Relaxed structures: FeB

Films of FeB with (001) faces were cut to different thicknesses. Each has the bulk's composition, and bare surfaces. The in-plane lattice was held at the bulk's, and all atoms relaxed.

FeB (Pnma), spin-polarized, relaxed in LDA (Quantum ESPRESSO):
{"group": "Pnma", "cell": {"a": 5.238, "b": 2.93, "c": 3.921}, "sites": [["B", "4c", 0.0348, 0.25, 0.8792], ["Fe", "4c", 0.1781, 0.25, 0.3783]]}

The (001) surface of FeB (Pnma), 3.9 Å film, spin-polarized, relaxed in LDA (Quantum ESPRESSO):
8
Lattice="5.2375 0 0 0 2.9309 0 0 0 15.9221" pbc="T T F"
Fe 3.532 0.733 6.621
B 4.962 2.198 6.552
B 0.33 0.733 7.071
Fe 1.651 2.198 7.444
Fe 4.27 2.198 8.478
B 2.949 0.733 8.851
Fe 0.913 0.733 9.301
B 2.343 2.198 9.37

The (001) surface of FeB (Pnma), 5.9 Å film, spin-polarized, relaxed in LDA (Quantum ESPRESSO):
12
Lattice="5.2375 0 0 0 2.9309 0 0 0 17.8868" pbc="T T F"
B 4.998 2.198 6.527
Fe 3.599 0.733 6.609
B 0.316 0.733 7.1
Fe 1.665 2.198 7.453
B 2.821 0.733 8.485
Fe 4.326 2.198 8.497
Fe 0.911 0.733 9.39
B 2.416 2.198 9.402
Fe 3.572 0.733 10.434
B 4.922 2.198 10.786
Fe 1.638 2.198 11.278
B 0.239 0.733 11.36

The (001) surface of FeB (Pnma), 7.9 Å film, spin-polarized, relaxed in LDA (Quantum ESPRESSO):
16
Lattice="5.2375 0 0 0 2.9309 0 0 0 19.8515" pbc="T T F"
B 4.989 2.198 6.507
Fe 3.59 0.733 6.596
B 0.301 0.733 7.1
Fe 1.644 2.198 7.449
B 2.796 0.733 8.466
Fe 4.302 2.198 8.473
Fe 0.91 0.733 9.415
B 2.417 2.198 9.393
Fe 3.529 0.733 10.436
B 5.036 2.198 10.459
B 0.177 0.733 11.386
Fe 1.684 2.198 11.378
Fe 4.263 2.198 12.402
B 2.92 0.733 12.751
Fe 0.971 0.733 13.256
B 2.37 2.198 13.345
